Relaxed structures: Li4BaMgSi2

Biaxial strain was applied to Li4BaMgSi2 in the (100) plane. Positive strain is tensile. Indices refer to the conventional cell of the ordered crystal (Pmm2). The atoms and the rest of the lattice relaxed, so that the only stress is the imposed one.

Li4BaMgSi2 (Pmm2), unstable to distortion according to a learned potential, relaxed in r2SCAN (VASP):
{"group": "Pmm2", "cell": {"a": 4.493, "b": 6.337, "c": 5.927}, "sites": [["Ba", "1a", 0, 0, 0.8999], ["Li", "2g", 0, 0.2386, 0.3826], ["Li", "2h", 0.5, 0.3026, 0.6028], ["Mg", "1d", 0.5, 0.5, 0.0531], ["Si", "1b", 0, 0.5, 0.7561], ["Si", "1c", 0.5, 0, 0.32]]}

Li4BaMgSi2 (Pmm2), unstable to distortion according to a learned potential, relaxed in LDA (SIESTA):
{"group": "Pmm2", "cell": {"a": 4.459, "b": 6.213, "c": 5.74}, "sites": [["Ba", "1a", 0, 0, 0.8923], ["Li", "2g", 0, 0.2454, 0.3734], ["Li", "2h", 0.5, 0.3012, 0.6095], ["Mg", "1d", 0.5, 0.5, 0.0732], ["Si", "1b", 0, 0.5, 0.7573], ["Si", "1c", 0.5, 0, 0.3114]]}

Li4BaMgSi2 (Pmm2), -1.2% biaxial strain in the (100) plane, relaxed in PBEsol (VASP):
{"group": "Pmm2", "cell": {"a": 4.502, "b": 6.18, "c": 5.771}, "sites": [["Ba", "1a", 0, 0, 0.8958], ["Li", "2g", 0, 0.2429, 0.3761], ["Li", "2h", 0.5, 0.299, 0.6091], ["Mg", "1d", 0.5, 0.5, 0.068], ["Si", "1b", 0, 0.5, 0.7564], ["Si", "1c", 0.5, 0, 0.3093]]}

Li4BaMgSi2 (Pmm2), -1.2% biaxial strain in the (100) plane, relaxed in r2SCAN (VASP):
{"group": "Pmm2", "cell": {"a": 4.518, "b": 6.249, "c": 5.867}, "sites": [["Ba", "1a", 0, 0, 0.8987], ["Li", "2g", 0, 0.2386, 0.382], ["Li", "2h", 0.5, 0.302, 0.6043], ["Mg", "1d", 0.5, 0.5, 0.0579], ["Si", "1b", 0, 0.5, 0.7547], ["Si", "1c", 0.5, 0, 0.316]]}

Li4BaMgSi2 (Pmm2), -1.2% biaxial strain in the (100) plane, relaxed in LDA (SIESTA):
{"group": "Pmm2", "cell": {"a": 4.484, "b": 6.138, "c": 5.672}, "sites": [["Ba", "1a", 0, 0, 0.8915], ["Li", "2g", 0, 0.2468, 0.3717], ["Li", "2h", 0.5, 0.2997, 0.6111], ["Mg", "1d", 0.5, 0.5, 0.0773], ["Si", "1b", 0, 0.5, 0.7573], ["Si", "1c", 0.5, 0, 0.3083]]}

Li4BaMgSi2 (Pmm2), -2.4% biaxial strain in the (100) plane, relaxed in PBEsol (VASP):
{"group": "Pmm2", "cell": {"a": 4.527, "b": 6.105, "c": 5.701}, "sites": [["Ba", "1a", 0, 0, 0.895], ["Li", "2g", 0, 0.2446, 0.3742], ["Li", "2h", 0.5, 0.2975, 0.6109], ["Mg", "1d", 0.5, 0.5, 0.0723], ["Si", "1b", 0, 0.5, 0.7564], ["Si", "1c", 0.5, 0, 0.306]]}

Li4BaMgSi2 (Pmm2), -2.4% biaxial strain in the (100) plane, relaxed in r2SCAN (VASP):
{"group": "Pmm2", "cell": {"a": 4.54, "b": 6.173, "c": 5.796}, "sites": [["Ba", "1a", 0, 0, 0.897], ["Li", "2g", 0, 0.238, 0.3787], ["Li", "2h", 0.5, 0.3022, 0.6066], ["Mg", "1d", 0.5, 0.5, 0.0642], ["Si", "1b", 0, 0.5, 0.7544], ["Si", "1c", 0.5, 0, 0.3139]]}

Li4BaMgSi2 (Pmm2), -2.4% biaxial strain in the (100) plane, relaxed in LDA (SIESTA):
{"group": "Pmm2", "cell": {"a": 4.51, "b": 6.063, "c": 5.603}, "sites": [["Ba", "1a", 0, 0, 0.8912], ["Li", "2g", 0, 0.2477, 0.3713], ["Li", "2h", 0.5, 0.2977, 0.6117], ["Mg", "1d", 0.5, 0.5, 0.081], ["Si", "1b", 0, 0.5, 0.7575], ["Si", "1c", 0.5, 0, 0.3043]]}

Li4BaMgSi2 (Pmm2), -3.6% biaxial strain in the (100) plane, relaxed in PBEsol (VASP):
{"group": "Pmm2", "cell": {"a": 4.554, "b": 6.03, "c": 5.631}, "sites": [["Ba", "1a", 0, 0, 0.8941], ["Li", "2g", 0, 0.2461, 0.3723], ["Li", "2h", 0.5, 0.2957, 0.613], ["Mg", "1d", 0.5, 0.5, 0.0767], ["Si", "1b", 0, 0.5, 0.7564], ["Si", "1c", 0.5, 0, 0.3022]]}

Li4BaMgSi2 (Pmm2), -3.6% biaxial strain in the (100) plane, relaxed in r2SCAN (VASP):
{"group": "Pmm2", "cell": {"a": 4.565, "b": 6.098, "c": 5.724}, "sites": [["Ba", "1a", 0, 0, 0.8962], ["Li", "2g", 0, 0.241, 0.3772], ["Li", "2h", 0.5, 0.3012, 0.6076], ["Mg", "1d", 0.5, 0.5, 0.0688], ["Si", "1b", 0, 0.5, 0.7544], ["Si", "1c", 0.5, 0, 0.3109]]}

Li4BaMgSi2 (Pmm2), -3.6% biaxial strain in the (100) plane, relaxed in LDA (SIESTA):
{"group": "Pmm2", "cell": {"a": 4.537, "b": 5.989, "c": 5.534}, "sites": [["Ba", "1a", 0, 0, 0.8901], ["Li", "2g", 0, 0.2492, 0.3678], ["Li", "2h", 0.5, 0.2959, 0.6153], ["Mg", "1d", 0.5, 0.5, 0.0851], ["Si", "1b", 0, 0.5, 0.7575], ["Si", "1c", 0.5, 0, 0.3011]]}

Li4BaMgSi2 (Pmm2), -3.6% biaxial strain in the (100) plane, other dimensions held, relaxed in PBEsol (VASP):
{"group": "Pmm2", "cell": {"a": 4.478, "b": 6.03, "c": 5.631}, "sites": [["Ba", "1a", 0, 0, 0.8932], ["Li", "2g", 0, 0.2459, 0.3717], ["Li", "2h", 0.5, 0.2974, 0.6125], ["Mg", "1d", 0.5, 0.5, 0.0764], ["Si", "1b", 0, 0.5, 0.7562], ["Si", "1c", 0.5, 0, 0.3058]]}

Li4BaMgSi2 (Pmm2), -3.6% biaxial strain in the (100) plane, other dimensions held, relaxed in r2SCAN (VASP):
{"group": "Pmm2", "cell": {"a": 4.496, "b": 6.098, "c": 5.724}, "sites": [["Ba", "1a", 0, 0, 0.8954], ["Li", "2g", 0, 0.2405, 0.3775], ["Li", "2h", 0.5, 0.3015, 0.6077], ["Mg", "1d", 0.5, 0.5, 0.0679], ["Si", "1b", 0, 0.5, 0.754], ["Si", "1c", 0.5, 0, 0.3124]]}

Li4BaMgSi2 (Pmm2), -3.6% biaxial strain in the (100) plane, other dimensions held, relaxed in LDA (SIESTA):
{"group": "Pmm2", "cell": {"a": 4.459, "b": 5.989, "c": 5.534}, "sites": [["Ba", "1a", 0, 0, 0.8893], ["Li", "2g", 0, 0.2494, 0.3672], ["Li", "2h", 0.5, 0.2978, 0.6145], ["Mg", "1d", 0.5, 0.5, 0.0848], ["Si", "1b", 0, 0.5, 0.7574], ["Si", "1c", 0.5, 0, 0.3049]]}
